Relaxed structures: Ga3AsSb2

The amount of Se in Ga3AsSb2 was varied, by putting it in place of one As atom in cells of 54 and 30 atoms. In each cell the atoms and the lattice relaxed.

Se substituting for As in Ga3AsSb2 (I-4m2), 11.1% Se, relaxed in PBEsol:
{"group": "I-4m2", "cell": {"a": 12.704, "c": 17.878}, "sites": [["As", "8h", 0.1662, 0.3338, 0.25], ["As", "8i", 0, 0.1647, 0.7487], ["Ga", "2b", 0, 0, 0.5], ["Ga", "4e", 0, 0, 0.1738], ["Ga", "8g", 0.1663, 0.1663, 0], ["Ga", "8i", 0, 0.3255, 0.8281], ["Ga", "8i", 0, 0.3334, 0.1743], ["Ga", "8i", 0, 0.334, 0.4997], ["Ga", "16j", 0.1657, 0.1679, 0.3254], ["Sb", "4f", 0, 0.5, 0.0873], ["Sb", "8i", 0, 0.1668, 0.4134], ["Sb", "8i", 0, 0.1669, 0.0871], ["Sb", "16j", 0.1663, 0.3319, 0.587], ["Se", "2d", 0, 0.5, 0.75]]}

Se substituting for As in Ga3AsSb2 (I-4m2), 20% Se, relaxed in PBEsol:
{"group": "I-4", "cell": {"a": 9.498, "c": 17.865}, "sites": [["As", "8g", 0.0983, 0.799, 0.2508], ["Ga", "2a", 0, 0, 0], ["Ga", "4e", 0, 0, 0.3251], ["Ga", "8g", 0.0997, 0.3003, 0.1746], ["Ga", "8g", 0.1, 0.3008, 0.4992], ["Ga", "8g", 0.1043, 0.2917, 0.8281], ["Sb", "4f", 0, 0.5, 0.0877], ["Sb", "8g", 0.0982, 0.801, 0.5868], ["Sb", "8g", 0.1017, 0.8, 0.9132], ["Se", "2d", 0, 0.5, 0.75]]}
